Relaxed structures: LaI3

Sheets with different numbers of (0001) layers were taken from layered LaI3, stacked as in the bulk. Each sheet stands free in vacuum, and its atoms and in-plane lattice relaxed.

LaI3 (R-3), relaxed in r2SCAN+D3(BJ) (VASP):
{"group": "R-3", "cell": {"a": 7.95, "c": 21.115}, "sites": [["I", "18f", 0.0014, 0.6567, 0.4145], ["La", "6c", 0, 0, 0.1661]]}

LaI3 (R-3), relaxed in vdW-DF-cx (SIESTA):
{"group": "R-3", "cell": {"a": 7.828, "c": 20.909}, "sites": [["I", "18f", 0.0006, 0.3376, 0.4131], ["La", "6c", 0, 0, 0.1664]]}

A sheet of LaI3 (R-3), 1 layer, relaxed in r2SCAN+D3(BJ) (VASP):
8
Lattice="7.9948 0 0 -3.9974 6.9237 0 0 0 16.598" pbc="T T F"
I 2.603 0.108 6.482
I 6.6 2.2 6.482
I 2.789 4.616 6.482
La 0 0 8.299
La 3.997 2.308 8.299
I 5.392 0.108 10.116
I 1.395 2.2 10.116
I 5.206 4.616 10.116

A sheet of LaI3 (R-3), 1 layer, relaxed in PBE+D3(BJ) (Quantum ESPRESSO):
8
Lattice="7.8902 0 0 -3.9451 6.8331 0 0 0 16.598" pbc="T T F"
I 2.596 0.059 6.483
I 6.541 2.218 6.483
I 2.698 4.555 6.483
La 0 0 8.299
La 3.945 2.278 8.299
I 5.294 0.059 10.115
I 1.349 2.218 10.115
I 5.192 4.555 10.115

A sheet of LaI3 (R-3), 1 layer, relaxed in vdW-DF-cx (SIESTA):
8
Lattice="7.8744 0 0 -3.9372 6.8194 0 0 0 16.598" pbc="T T F"
I 2.586 0.067 6.472
I 6.523 2.206 6.472
I 2.702 4.546 6.472
La 0 0 8.299
La 3.937 2.273 8.299
I 5.288 0.067 10.126
I 1.351 2.206 10.126
I 5.172 4.546 10.126

A sheet of LaI3 (R-3), 2 layers, relaxed in r2SCAN+D3(BJ) (VASP):
16
Lattice="7.971 0 0 -3.9855 6.9031 0 0 0 23.5147" pbc="T T F"
I 2.605 0.101 6.407
I 6.581 2.206 6.407
I 2.77 4.596 6.407
La 0 0 8.216
La 3.986 2.301 8.234
I 5.369 0.082 10.033
I 1.372 2.213 10.033
I 5.216 4.609 10.033
I -1.372 2.389 13.481
I 2.602 4.52 13.481
I -1.23 6.896 13.481
La 3.986 2.301 15.281
La 0 4.602 15.298
I 5.201 0.006 17.107
I 1.39 2.396 17.107
I 5.366 4.501 17.107

A sheet of LaI3 (R-3), 2 layers, relaxed in PBE+D3(BJ) (Quantum ESPRESSO):
16
Lattice="7.8681 0 0 -3.9341 6.814 0 0 0 23.5147" pbc="T T F"
I 2.598 0.051 6.47
I 6.524 2.225 6.47
I 2.679 4.538 6.47
La 0 0 8.278
La 3.934 2.271 8.292
I 5.273 0.038 10.09
I 1.33 2.228 10.09
I 5.199 4.548 10.09
I -1.33 2.314 13.424
I 2.595 4.505 13.424
I -1.265 6.809 13.424
La 3.934 2.271 15.223
La 0 4.543 15.236
I 5.189 0.005 17.044
I 1.344 2.318 17.044
I 5.27 4.491 17.044

A sheet of LaI3 (R-3), 2 layers, relaxed in vdW-DF-cx (SIESTA):
16
Lattice="7.8451 0 0 -3.9226 6.7941 0 0 0 23.5147" pbc="T T F"
I 2.585 0.06 6.444
I 6.5 2.209 6.444
I 2.682 4.525 6.444
La 0 0 8.268
La 3.923 2.265 8.281
I 5.251 0.027 10.089
I 1.321 2.233 10.089
I 5.196 4.534 10.089
I -1.321 2.296 13.426
I 2.594 4.502 13.426
I -1.274 6.79 13.426
La 3.923 2.265 15.234
La 0 4.529 15.246
I 5.163 0.004 17.07
I 1.345 2.32 17.07
I 5.26 4.469 17.07
